Orthorhombic Ga3AlNBi3 from first principles

Ga3AlNBi3 was built from Ga3AlPSb3 (Pmm2; itself made from GaSb by substitution) by replacing Sb by Bi, then replacing P by N.

How was it computed?
The DFT code relaxed the cell in r2SCAN, with the DFT code's soft PAW datasets, plane waves to 500 eV, Gaussian smearing of 0.1 eV. A copy was also relaxed with PBEsol.

Computing times, on virtual CPUs of a shared AMD EPYC server
Method | k-points | One run
r2SCAN | 9×9×3 | 94 s on 1 CPU
PBEsol | 9×9×3 | 56 s on 1 CPU
HSE06 | 9×9×3 | 73 s on 8 CPUs
One run is the wall time to compute the 8-atom cell from scratch, at fixed geometry with those k-points, plus any analysis of its bands, orbitals and charges, which differs between methods.

An atom moved by 0.9 Å as the cell relaxed, so its bonds may not be those that it was built with. The cell's proportions changed by 39% as it relaxed. A machine-learned potential finds that this structure, once disturbed, distorts and gains at least 107 meV per atom. The density of states is a broadened average over interpolated bands, and can be 20% or more from the value at the Fermi level itself.

Where are the atoms?
The crystal is orthorhombic (Pmm2). Its primitive cell in JSON:
{"lattice_angstrom": [[3.3814, 0.0, 0.0], [0.0, 4.466, 0.0], [0.0, 0.0, 13.3249]], "species": ["Al", "N", "Ga", "Ga", "Ga", "Bi", "Bi", "Bi"], "fractional": [[0.5, 0.5, 0.6815], [0.0, 0.5, 0.6227], [0.0, 0.0, 0.988], [0.0, 0.0, 0.591], [0.5, 0.5, 0.2845], [0.5, 0.0, 0.8172], [0.5, 0.0, 0.4039], [0.0, 0.5, 0.1112]]}

What is known of its stability?
At 0 K, r2SCAN finds a vibration that is very soft or unstable. In r2SCAN it is unstable against its elements.

What does the calculation predict?
Formation energy (eV/atom): r2SCAN gives 0.109, PBEsol gives 0.105
Volume per atom (Å³): r2SCAN gives 25.15, PBEsol gives 24.78
Density of states at E_F (states/eV per atom): r2SCAN gives 0.41, PBEsol gives 0.46
Highest phonon at Γ (cm⁻¹): PBEsol gives 764

It has no band gap in r2SCAN. It has none in HSE06 either. The machine-learned potential MACE-MPA-0 has no result, as it relaxes the crystal to another structure.